Relaxed structures: Li18Th9As17Se

A second Se atom was put on As sites at different distances from the first, in Se-doped Li2ThAs2. All runs used one cell of 45 atoms, in which the atoms and the lattice relaxed.

Li18Th9As17Se (R3m), relaxed in r2SCAN:
{"group": "R3m", "cell": {"a": 12.876, "c": 20.993}, "sites": [["As", "3a", 0, 0, 0.4755], ["As", "3a", 0, 0, 0.8094], ["As", "9b", 0.2211, 0.1106, 0.3014], ["As", "9b", 0.2221, 0.4443, 0.6357], ["As", "9b", 0.2221, 0.1111, 0.636], ["As", "18c", 0.0005, 0.3325, 0.1426], ["Li", "3a", 0, 0, 0.0127], ["Li", "3a", 0, 0, 0.3487], ["Li", "3a", 0, 0, 0.6822], ["Li", "9b", 0.2195, 0.4389, 0.7614], ["Li", "9b", 0.2218, 0.1109, 0.4292], ["Li", "9b", 0.2221, 0.4443, 0.4295], ["Li", "18c", 0.0002, 0.3334, 0.0154], ["Se", "3a", 0, 0, 0.1391], ["Th", "9b", 0.1067, 0.5534, 0.8909], ["Th", "9b", 0.1109, 0.2217, 0.5553], ["Th", "9b", 0.111, 0.222, 0.8888]]}

Li18Th9As17Se (R3m), relaxed in PBEsol:
{"group": "R3m", "cell": {"a": 12.743, "c": 20.752}, "sites": [["As", "3a", 0, 0, 0.4755], ["As", "3a", 0, 0, 0.8095], ["As", "9b", 0.2212, 0.1106, 0.3014], ["As", "9b", 0.222, 0.111, 0.6359], ["As", "9b", 0.2221, 0.4442, 0.6356], ["As", "18c", 0.0006, 0.3326, 0.1426], ["Li", "3a", 0, 0, 0.012], ["Li", "3a", 0, 0, 0.348], ["Li", "3a", 0, 0, 0.6814], ["Li", "9b", 0.2199, 0.4398, 0.7622], ["Li", "9b", 0.2218, 0.1109, 0.43], ["Li", "9b", 0.2221, 0.4442, 0.4302], ["Li", "18c", 0, 0.3332, 0.348], ["Se", "3a", 0, 0, 0.1393], ["Th", "9b", 0.1072, 0.5536, 0.8907], ["Th", "9b", 0.1108, 0.2216, 0.5554], ["Th", "9b", 0.111, 0.222, 0.8888]]}

Li18Th9As16Se2 (C2/m), close pair, relaxed in r2SCAN:
{"group": "C2/m", "cell": {"a": 15.853, "b": 12.854, "c": 10.211, "beta": 105.47}, "sites": [["As", "4i", 0.1419, 0, 0.5241], ["As", "4i", 0.1916, 0, 0.1422], ["As", "8j", 0.0254, 0.1674, 0.8085], ["As", "8j", 0.1417, 0.3343, 0.5238], ["As", "8j", 0.1895, 0.3346, 0.141], ["Li", "4i", 0.0154, 0, 0.6519], ["Li", "4i", 0.1543, 0.5, 0.6792], ["Li", "4i", 0.1856, 0.5, 0.9884], ["Li", "8j", 0.0151, 0.3299, 0.6483], ["Li", "8j", 0.152, 0.1666, 0.6818], ["Li", "8j", 0.1819, 0.1664, 0.9853], ["Se", "4i", 0.0277, 0.5, 0.8073], ["Th", "2a", 0, 0, 0], ["Th", "4g", 0, 0.3266, 0], ["Th", "4i", 0.1704, 0.5, 0.3354], ["Th", "8j", 0.1665, 0.1667, 0.3328]]}

Li18Th9As16Se2 (C2/m), close pair, relaxed in PBEsol:
{"group": "C2/m", "cell": {"a": 15.675, "b": 12.723, "c": 10.1, "beta": 105.38}, "sites": [["As", "4i", 0.1419, 0, 0.5239], ["As", "4i", 0.1914, 0, 0.1424], ["As", "8j", 0.0253, 0.1672, 0.8088], ["As", "8j", 0.1418, 0.3343, 0.5238], ["As", "8j", 0.1896, 0.3344, 0.1411], ["Li", "4i", 0.0147, 0, 0.6524], ["Li", "4i", 0.1549, 0.5, 0.6788], ["Li", "4i", 0.1845, 0.5, 0.9883], ["Li", "8j", 0.0144, 0.3305, 0.6494], ["Li", "8j", 0.1527, 0.1665, 0.6811], ["Li", "8j", 0.1811, 0.1664, 0.9861], ["Se", "4i", 0.0275, 0.5, 0.8075], ["Th", "2a", 0, 0, 0], ["Th", "4g", 0, 0.3275, 0], ["Th", "4i", 0.1701, 0.5, 0.335], ["Th", "8j", 0.1666, 0.1667, 0.3329]]}

Li18Th9As16Se2 (C2/m), middle pair, relaxed in r2SCAN:
{"group": "C2/m", "cell": {"a": 15.856, "b": 12.852, "c": 10.206, "beta": 105.47}, "sites": [["As", "4i", 0.0245, 0.5, 0.3093], ["As", "4i", 0.1419, 0, 0.0227], ["As", "8j", 0.0241, 0.1651, 0.3099], ["As", "8j", 0.1422, 0.3337, 0.0261], ["As", "8j", 0.1916, 0.3324, 0.6427], ["Li", "4i", 0.015, 0, 0.1511], ["Li", "4i", 0.1478, 0.5, 0.1781], ["Li", "4i", 0.179, 0.5, 0.4877], ["Li", "8j", 0.015, 0.333, 0.1521], ["Li", "8j", 0.1514, 0.1663, 0.1813], ["Li", "8j", 0.1813, 0.1707, 0.4806], ["Se", "4i", 0.1948, 0, 0.6379], ["Th", "2c", 0, 0, 0.5], ["Th", "4h", 0, 0.333, 0.5], ["Th", "4i", 0.167, 0.5, 0.8341], ["Th", "8j", 0.1657, 0.1694, 0.8375]]}

Li18Th9As16Se2 (C2/m), middle pair, relaxed in PBEsol:
{"group": "C2/m", "cell": {"a": 15.68, "b": 12.718, "c": 10.096, "beta": 105.43}, "sites": [["As", "4i", 0.0243, 0.5, 0.3094], ["As", "4i", 0.1419, 0, 0.0228], ["As", "8j", 0.0241, 0.1651, 0.3098], ["As", "8j", 0.1422, 0.3336, 0.0261], ["As", "8j", 0.1915, 0.3324, 0.6429], ["Li", "4i", 0.0144, 0, 0.1518], ["Li", "4i", 0.1491, 0.5, 0.1782], ["Li", "4i", 0.1785, 0.5, 0.4883], ["Li", "8j", 0.0143, 0.333, 0.1527], ["Li", "8j", 0.1521, 0.1663, 0.1804], ["Li", "8j", 0.1808, 0.1699, 0.482], ["Se", "4i", 0.1947, 0, 0.6383], ["Th", "2c", 0, 0, 0.5], ["Th", "4h", 0, 0.3329, 0.5], ["Th", "4i", 0.167, 0.5, 0.8342], ["Th", "8j", 0.1658, 0.169, 0.8371]]}

Li18Th9As16Se2 (R3m), far pair, relaxed in r2SCAN:
{"group": "R3m", "cell": {"a": 12.857, "c": 21.014}, "sites": [["As", "3a", 0, 0, 0.4759], ["As", "9b", 0.2207, 0.1103, 0.3023], ["As", "9b", 0.2208, 0.1104, 0.9686], ["As", "9b", 0.2218, 0.1109, 0.6364], ["As", "18c", 0.0013, 0.3338, 0.809], ["Li", "3a", 0, 0, 0.0128], ["Li", "3a", 0, 0, 0.3491], ["Li", "3a", 0, 0, 0.6796], ["Li", "9b", 0.2196, 0.4393, 0.4286], ["Li", "9b", 0.22, 0.44, 0.7617], ["Li", "9b", 0.2218, 0.1109, 0.4297], ["Li", "18c", 0.0001, 0.3331, 0.0152], ["Se", "3a", 0, 0, 0.139], ["Se", "3a", 0, 0, 0.8061], ["Th", "9b", 0.1066, 0.5533, 0.5574], ["Th", "9b", 0.1071, 0.5535, 0.8906], ["Th", "9b", 0.1111, 0.5555, 0.222]]}

Li18Th9As16Se2 (R3m), far pair, relaxed in PBEsol:
{"group": "R3m", "cell": {"a": 12.725, "c": 20.77}, "sites": [["As", "3a", 0, 0, 0.476], ["As", "9b", 0.2206, 0.1103, 0.3023], ["As", "9b", 0.221, 0.1105, 0.9685], ["As", "9b", 0.2217, 0.1109, 0.6363], ["As", "18c", 0.0013, 0.334, 0.8091], ["Li", "3a", 0, 0, 0.0123], ["Li", "3a", 0, 0, 0.3485], ["Li", "3a", 0, 0, 0.6791], ["Li", "9b", 0.2201, 0.4401, 0.4294], ["Li", "9b", 0.2205, 0.441, 0.7626], ["Li", "9b", 0.2219, 0.1109, 0.4304], ["Li", "18c", 0.0002, 0.3332, 0.0144], ["Se", "3a", 0, 0, 0.1395], ["Se", "3a", 0, 0, 0.8063], ["Th", "9b", 0.1072, 0.5536, 0.5573], ["Th", "9b", 0.1075, 0.5537, 0.8904], ["Th", "9b", 0.111, 0.5555, 0.222]]}
